ZrIrGa5 (P4/mmm)

The starting structure is a calculated one from the Alexandria database (agm002213345).

How was it computed?
We optimised the atoms and lattice with plane-wave r2SCAN, keeping the symmetry. For comparison we relaxed it with the hybrid HSE06 and PBEsol.

Computing times, on virtual CPUs of a shared AMD EPYC server
Method | k-points | One run
r2SCAN | 9×9×6 | 45 s on 1 CPU
PBEsol | 9×9×6 | 31 s on 1 CPU
r2SCAN+SOC | 9×9×6 | 1.7 min on 1 CPU
HSE06 | 7×7×5 | 37 s on 4 CPUs
One run is the wall time to compute the 7-atom cell from scratch, at fixed geometry with those k-points, plus any analysis of its bands, orbitals and charges, which differs between methods.

The resistivity is only the part that phonons cause in a perfect, ordered crystal, by the Boltzmann equation with harmonic phonons and no thermal expansion. In tests, half of 74 compounds measured 1.1 to 2 times r2SCAN's value, or 1.2 to 2.1 times PBEsol's, in part from their defects. A quarter measured more, carbides often several times as much, and a few about a third less than was computed. Spin-orbit coupling is left out, and can matter with Ir: in tests with Ta, W, Re, Ir and Pt, leaving it out put the resistivity 4 to 36% low. The mean over directions is the inverse of the mean conductivity, and is near a polycrystal's value. HSE06 tends to make a metal's bands too wide and its moments too large, so a GGA is often nearer to measurement.

Where are the atoms?
The crystal is tetragonal (P4/mmm). Its primitive cell in fractional coordinates:
a, b, c = 4.221, 4.221, 6.684 Å; α, β, γ = 90°, 90°, 90°
Ga 0.5 0.5 0
Ga 0 0.5 0.2944
Ga 0 0.5 0.7056
Ga 0.5 0 0.2944
Ga 0.5 0 0.7056
Zr 0 0 0
Ir 0 0 0.5

What is known of its stability?
At 0 K, r2SCAN finds no imaginary vibration in a supercell of 126 atoms.

What does the calculation predict?
Method | Formation energy (eV/atom) | Volume per atom (Å³) | Resistivity from phonons at 300 K (mean over directions), in μΩ cm | Bulk modulus (GPa)
r2SCAN | −0.519 | 17.01 | 29.8 | n/a
HSE06 | −0.573 | 17.08 | n/a | 123
PBEsol | −0.502 | 16.79 | 27.9 | 124

It has no band gap in r2SCAN. It has none in HSE06 either.